Crystal record: TaNbW2As8 (Cm)

The starting structure is that of TaAs2 (C2/m), with 1/2 of the Ta replaced by W and 1/4 of the Ta replaced by Nb in one ordered arrangement.

r2SCAN: meta-GGA DFT (VASP), gave the structure
PBEsol: plane-wave DFT (VASP), relaxed for itself
PET-MAD-S 1.6: machine-learned potential, relaxed for itself

Computing times, on virtual CPUs of a shared server
Method | k-points | One run
r2SCAN (VASP) | 9×9×3 | not given
r2SCAN (GPAW) | 9×9×3 | 8.6 min on 8 CPUs
PBEsol (VASP) | 9×9×3 | not given
PET-MAD-S 1.6 | n/a | under 1 s on 1 CPU
One run is the wall time to compute the 12-atom cell from scratch, at fixed geometry with those k-points, plus any analysis of its bands, orbitals and charges, which differs between methods.

The density of states is a broadened average over interpolated bands, and can be 20% or more from the value at the Fermi level itself.

data_TaNbW2As8
_symmetry_space_group_name_H-M 'Cm'
_symmetry_Int_Tables_number 8
_cell_length_a 13.587
_cell_length_b 3.388
_cell_length_c 9.228
_cell_angle_alpha 90
_cell_angle_beta 96.71
_cell_angle_gamma 90
loop_
_atom_site_label
_atom_site_fract_x
_atom_site_fract_y
_atom_site_fract_z
As1 0.2659 0 0.1202
As2 0.236 0 0.377
As3 0.4454 0 0.855
As4 0.0521 0 0.6525
As5 0.7646 0 0.6232
As6 0.7341 0 0.8798
As7 0.9475 0 0.3479
As8 0.5545 0 0.1446
Nb1 0.5987 0 0.4415
Ta1 0.4013 0 0.5588
W1 0.0998 0 0.9466
W2 0.9 0 0.0531

Method | Formation energy (eV/atom) | Volume per atom (Å³) | Bulk modulus (GPa) | Density of states within 0.4 eV of E_F (states/eV per atom)
r2SCAN | −0.324 | 17.58 | n/a | 0.32
PBEsol | −0.337 | 17.20 | n/a | 0.34
PET-MAD-S 1.6 | −0.334 | 17.71 | 121 | n/a

It has no band gap in r2SCAN.

At 0 K, PET-MAD-S 1.6 finds no imaginary vibration in a supercell of 24 atoms.